Relaxed structures: TaNb4VC3

In TaNb4VC3, every V atom was replaced by Ti, Cr or Mo. Each began in the structure of TaNb4VC3, and the atoms and the lattice relaxed within its symmetry.

TaNb4VC3 (Cm), relaxed in PBEsol:
{"group": "Cm", "cell": {"a": 15.81, "b": 3.099, "c": 4.877, "beta": 92.32}, "sites": [["C", "2a", 0.1661, 0.5, 0.0105], ["C", "2a", 0.3368, 0, 0.0104], ["C", "2a", 0.4972, 0.5, 0.9951], ["Nb", "2a", 0.0551, 0.5, 0.2529], ["Nb", "2a", 0.2288, 0, 0.2629], ["Nb", "2a", 0.2758, 0.5, 0.757], ["Nb", "2a", 0.4391, 0, 0.7321], ["Ta", "2a", 0.1088, 0, 0.7537], ["V", "2a", 0.3923, 0.5, 0.2253]]}

TaNb4TiC3 (Cm), relaxed in PBEsol:
{"group": "Cm", "cell": {"a": 15.816, "b": 3.138, "c": 4.936, "beta": 95.37}, "sites": [["C", "2a", 0.001, 0, 0.0021], ["C", "2a", 0.1654, 0.5, 0.9954], ["C", "2a", 0.3337, 0, 0.9965], ["Nb", "2a", 0.064, 0.5, 0.2548], ["Nb", "2a", 0.2293, 0, 0.2484], ["Nb", "2a", 0.2688, 0.5, 0.7469], ["Nb", "2a", 0.4383, 0, 0.7484], ["Ta", "2a", 0.396, 0.5, 0.2495], ["Ti", "2a", 0.1036, 0, 0.758]]}

TaNb4CrC3 (Cm), relaxed in PBEsol:
{"group": "Cm", "cell": {"a": 15.839, "b": 3.078, "c": 4.838, "beta": 91.55}, "sites": [["C", "2a", 0.1664, 0.5, 0.0118], ["C", "2a", 0.3376, 0, 0.0157], ["C", "2a", 0.4964, 0.5, 0.9945], ["Cr", "2a", 0.3918, 0.5, 0.2158], ["Nb", "2a", 0.0532, 0.5, 0.2521], ["Nb", "2a", 0.2282, 0, 0.2663], ["Nb", "2a", 0.2773, 0.5, 0.7586], ["Nb", "2a", 0.4397, 0, 0.7318], ["Ta", "2a", 0.1095, 0, 0.7534]]}

TaNb4MoC3 (Cm), relaxed in PBEsol:
{"group": "Cm", "cell": {"a": 16.09, "b": 3.097, "c": 4.881, "beta": 90.05}, "sites": [["C", "2a", 0.1664, 0.5, 0.0027], ["C", "2a", 0.3344, 0, 0.0045], ["C", "2a", 0.4994, 0.5, 0.9977], ["Mo", "2a", 0.3892, 0.5, 0.2391], ["Nb", "2a", 0.054, 0.5, 0.2521], ["Nb", "2a", 0.2235, 0, 0.2556], ["Nb", "2a", 0.2786, 0.5, 0.7526], ["Nb", "2a", 0.4435, 0, 0.7453], ["Ta", "2a", 0.111, 0, 0.7505]]}
